Relaxed structures: Cs2NaLaCl6

In Cs2NaLaCl6, every La atom was replaced by Al, Sc, Y or Sb. Each began in the structure of Cs2NaLaCl6, and the atoms and the lattice relaxed within its symmetry.

Cs2NaAlCl6 (Fm-3m), relaxed in PBE (VASP):
{"group": "Fm-3m", "cell": {"a": 10.44}, "sites": [["Al", "4a", 0, 0, 0], ["Cl", "24e", 0, 0, 0.2263], ["Cs", "8c", 0.25, 0.25, 0.25], ["Na", "4b", 0, 0, 0.5]]}

Cs2NaScCl6 (Fm-3m), relaxed in PBE (VASP):
{"group": "Fm-3m", "cell": {"a": 10.66}, "sites": [["Cl", "24e", 0, 0, 0.2354], ["Cs", "8c", 0.25, 0.25, 0.25], ["Na", "4b", 0, 0, 0.5], ["Sc", "4a", 0, 0, 0]]}

Cs2NaYCl6 (Fm-3m), relaxed in PBEsol (GPAW):
{"group": "Fm-3m", "cell": {"a": 10.639}, "sites": [["Cl", "24e", 0, 0, 0.2444], ["Cs", "8c", 0.25, 0.25, 0.25], ["Na", "4b", 0, 0, 0.5], ["Y", "4a", 0, 0, 0]]}

Cs2NaSbCl6 (Fm-3m), relaxed in PBEsol (GPAW):
{"group": "Fm-3m", "cell": {"a": 10.692}, "sites": [["Cl", "24e", 0, 0, 0.2458], ["Cs", "8c", 0.25, 0.25, 0.25], ["Na", "4b", 0, 0, 0.5], ["Sb", "4a", 0, 0, 0]]}

Cs2NaSbCl6 (Fm-3m), relaxed in PBE (VASP):
{"group": "Fm-3m", "cell": {"a": 10.944}, "sites": [["Cl", "24e", 0, 0, 0.2437], ["Cs", "8c", 0.25, 0.25, 0.25], ["Na", "4b", 0, 0, 0.5], ["Sb", "4a", 0, 0, 0]]}

Cs2NaYCl6 (Fm-3m), held on the lattice of Cs2NaLaCl6, relaxed in PBEsol (GPAW):
{"group": "Fm-3m", "cell": {"a": 10.906}, "sites": [["Cl", "24e", 0, 0, 0.2407], ["Cs", "8c", 0.25, 0.25, 0.25], ["Na", "4b", 0, 0, 0.5], ["Y", "4a", 0, 0, 0]]}

Cs2NaYCl6 (Fm-3m), held on the lattice of Cs2NaLaCl6, relaxed in PBE (VASP):
{"group": "Fm-3m", "cell": {"a": 11.145}, "sites": [["Cl", "24e", 0, 0, 0.2389], ["Cs", "8c", 0.25, 0.25, 0.25], ["Na", "4b", 0, 0, 0.5], ["Y", "4a", 0, 0, 0]]}

Cs2NaYCl6 (Fm-3m), held on the lattice of Cs2NaLaCl6, relaxed in r2SCAN (VASP):
{"group": "Fm-3m", "cell": {"a": 10.984}, "sites": [["Cl", "24e", 0, 0, 0.2413], ["Cs", "8c", 0.25, 0.25, 0.25], ["Na", "4b", 0, 0, 0.5], ["Y", "4a", 0, 0, 0]]}
